Trigonal CdZnSn2O6 from first principles

The starting structure is that of ZnSnO3 (R-3), with 1/2 of the Zn replaced by Cd in one ordered arrangement.

Structure relaxed by PBE in a DFT program. Also run on that structure: the hybrid HSE06. Relaxed separately: the machine-learned potential MACE-MPA-0 and r2SCAN.

Computing times, on virtual CPUs of a shared Intel Xeon (Granite Rapids) server
Method | k-points | One run
PBE | 7×7×7 | 2.8 min on 1 CPU
r2SCAN | 7×7×7 | 58 s on 1 CPU
HSE06 | 4×4×4 | 2.7 min on 2 CPUs
MACE-MPA-0 | n/a | under 1 s on 1 CPU
One run is the wall time to compute the 10-atom cell from scratch, at fixed geometry with those k-points, plus any analysis of its bands, orbitals and charges, which differs between methods.

In PBE, the valence edge lies off the points of symmetry and was only roughly located, which at times puts the hole mass 10% or more off.

Trigonal, R3 (No. 146, hexagonal axes), with a = 5.469 Å, c = 14.687 Å
O 9b (0.3115, 0.0027, 0.2448), 9b (0.3574, 0.2956, 0.0867)
Zn 3a (0, 0, 0.6335)
Cd 3a (0, 0, 0.3698)
Sn 3a (0, 0, 0.8486), 3a (0, 0, 0.1537)

Zn has 6 O at 2.07 to 2.38 Å; Cd has 6 O at 2.22 to 2.50 Å; Sn has 6 O at 2.06 to 2.16 Å.

At 0 K, MACE-MPA-0 finds no imaginary vibration in a supercell of 80 atoms.

Property | Method and value
Band gap (eV) | PBE gives 1.13, HSE06 gives 2.73, r2SCAN gives 1.98
Formation energy (eV/atom) | PBE gives −1.434, MACE-MPA-0 gives −1.623, r2SCAN gives −1.673
Volume per atom (Å³) | PBE gives 12.68, MACE-MPA-0 gives 12.66, r2SCAN gives 12.15
Bulk modulus (GPa) | MACE-MPA-0 gives 129
Harmonic-mean electron mass (m_e) | PBE gives 0.167, r2SCAN gives 0.212
Harmonic-mean hole mass (m_e) | PBE gives 2.54, r2SCAN gives 2.58

In PBE the gap is indirect; the valence edge is mainly O p.